Magnetic moments of Eu2Pt2NiC6 (Cmmm)

The starting structure is that of Dy2Ni3B6 (Cmmm), with Dy replaced by Eu, B replaced by C, and the Ni on one of its sites replaced by Pt.

VASP relaxed the atoms and the lattice in PBE+U, with PBE PAW potentials (C, Ni_pv, Eu, Pt), a 520 eV cutoff, Gaussian smearing of 0.1 eV, U = 6 eV on Eu f and 4×4×8 k-points along the computed cell's own vectors. The spins are collinear and spin–orbit coupling is left out, so no moment has an orbital part. An atom's moment is the part within a sphere round it, so the atoms' moments needn't add up to the cell's. In a test, a search of spin orders like the one below ended with antiparallel spins for three in four known antiferromagnets, and with parallel ones for seven in eight ferromagnets.

Computing times, on virtual CPUs of a shared server
Method | k-points | Work | Runs | Total CPU time
PBE+U (VASP) | 4×4×8 | 1 cell of 11 atoms, relaxed | 10 | 12 h
A total includes any relaxation, mostly from another method's geometry, and further runs for band edges, spin states, other properties or references, whose cells and meshes can differ.

A machine-learned potential finds that the relaxed structure, once disturbed, distorts and gains about 206 meV per atom or more. The atoms moved far, or the cell changed much in shape, as it relaxed. So its bonds may not be those of the starting structure. The PBE+U formation energy is against the pure elements, each relaxed by the same method, and has no fitted corrections. In a test on known compounds, such values lay typically 0.05 eV per atom from measured enthalpies, and over 0.18 in one case of ten.

The crystal is orthorhombic (Cmmm). Its 11-atom cell in POSCAR format:
Eu2Pt2NiC6
1.0
4.5429 -4.3466 0
4.5429 4.3466 0
0 0 3.3651
C Ni Eu Pt
6 1 2 2
Direct
0.4028 0.0524 0.5
0.5972 0.9476 0.5
0.0524 0.4028 0.5
0.9476 0.5972 0.5
0.428 0.428 0.5
0.572 0.572 0.5
0 0 0.5
0.2733 0.7267 0
0.7267 0.2733 0
0.2277 0.2277 0
0.7723 0.7723 0

Spin moments in μB, in the same order of atoms:
PBE+U: −0.02 −0.02 −0.02 −0.02 −0.02 −0.02 −0.11 6.66 6.66 −0.02 −0.02

Property | Method and value
Net spin moment of the 11-atom cell | PBE+U gives 13.72 μB
Formation energy | PBE+U gives 0.607 eV/atom
Volume | PBE+U gives 12.08 Å³ per atom

In PBE+U the state given has parallel spins, and no gap or one of under 0.1 eV. Its spins started with sizes of 1.5 μB on Ni and 7 μB on Eu. The crystal was first relaxed from a start with the spin of Eu opposed to those of the 3d metals, and two other patterns of signs were then tried at that geometry. The first state is the one given. The nearest other had antiparallel spins that cancel, and lay 9 meV per atom of Eu above it. So small a difference leaves the true order open. The relaxation kept the symmetry of the atoms and their starting spins. Any distortions of under 0.02 Å were then averaged out.

As the formation energy is positive, the crystal is unstable against its elements in this method.